Relaxed structures: Fe2Co21B6

In Fe2Co21B6, every Fe atom was replaced by Mn, Ni or Pt. Each began in the structure of Fe2Co21B6, and the atoms and the lattice relaxed within its symmetry.

Fe2Co21B6 (Fm-3m), spin-polarized, relaxed in rSCAN (VASP):
{"group": "Fm-3m", "cell": {"a": 10.366}, "sites": [["B", "24e", 0, 0, 0.2765], ["Co", "4a", 0, 0, 0], ["Co", "32f", 0.1195, 0.1195, 0.3805], ["Co", "48h", 0, 0.1706, 0.1706], ["Fe", "8c", 0.25, 0.25, 0.25]]}

Pt2Co21B6 (Fm-3m), spin-polarized, relaxed in rSCAN (VASP) (doubtful):
{"group": "Fm-3m", "cell": {"a": 10.463}, "sites": [["B", "24e", 0, 0, 0.2754], ["Co", "4a", 0, 0, 0], ["Co", "32f", 0.1164, 0.1164, 0.3836], ["Co", "48h", 0, 0.1692, 0.1692], ["Pt", "8c", 0.25, 0.25, 0.25]]}
